Trigonal Zn2SnSiW2O12 from first principles

Zn2SnSiW2O12 was modelled from ZnSnWO6 (P-31c) by replacing 50% of the Sn by Ge in an ordered pattern, then replacing Ge by Si.

PBEsol: plane-wave DFT (VASP), gave the structure
G0W0@r2SCAN: many-body GW (VASP), at the PBEsol geometry
MN15-L: meta-GGA DFT (VASP), at the PBEsol geometry

Computing times, on virtual CPUs of a shared Intel Xeon server
Method | k-points | One run
PBEsol (VASP) | 5×5×3 | 3.4 min on 1 CPU
MN15-L (VASP) | 5×5×3 | 26 min on 6 CPUs
M11 (VASP) | 3×3×2 | 6.9 min on 16 CPUs
HSE06 (VASP) | 3×3×2 | 4.3 min on 16 CPUs
G0W0@r2SCAN (VASP) | 3×3×2 | 12 min on 16 CPUs
evGW0@r2SCAN (VASP) | 3×3×1 | 13 min on 16 CPUs
One run is the wall time to compute the 18-atom cell from scratch, at fixed geometry with those k-points, plus any analysis of its bands, orbitals and charges, which differs between methods.

The G0W0@r2SCAN gap is rough, as its basis and k-mesh aren't fully converged. Spin-orbit coupling is left out of the properties listed below, though the crystal holds W. MN15-L is a nonseparable meta-GGA of the Minnesota family, fitted mostly to molecules. MN15-L typically makes a semiconductor's gap 0.5 eV too narrow.

The crystal is trigonal, P-3 (No. 147), with a = 4.943 Å, c = 8.766 Å. Its sites are O 6g (0.0143, 0.3516, 0.635), 6g (0.3219, 0.0411, 0.114); Zn 2d (1/3, 2/3, 0.203); Si 1a (0, 0, 0); Sn 1b (0, 0, 1/2); W 2d (2/3, 1/3, 0.245).

Band gap (eV): PBEsol gives 2.45, G0W0@r2SCAN gives 3.92, MN15-L gives 3.13
Formation energy (eV/atom): PBEsol gives −1.960
Volume per atom (Å³): PBEsol gives 10.31
Harmonic-mean electron mass (m_e): PBEsol gives 1.434

In PBEsol the gap is indirect; the valence edge is mainly O p; the conduction edge is mainly W d and O p. The self-consistent evGW0@r2SCAN in the program VASP gives a band gap of 4.16 eV. M11 typically makes a semiconductor's gap 4.2 eV too wide. The hybrid M11 in the program VASP disagrees on the band gap, giving 9.39 eV. r2SCAN in the program GPAW has no result, as its relaxation didn't settle in 14 steps. The machine-learned potential PET-MAD-S 1.6 has no result, as it relaxes the crystal to another structure.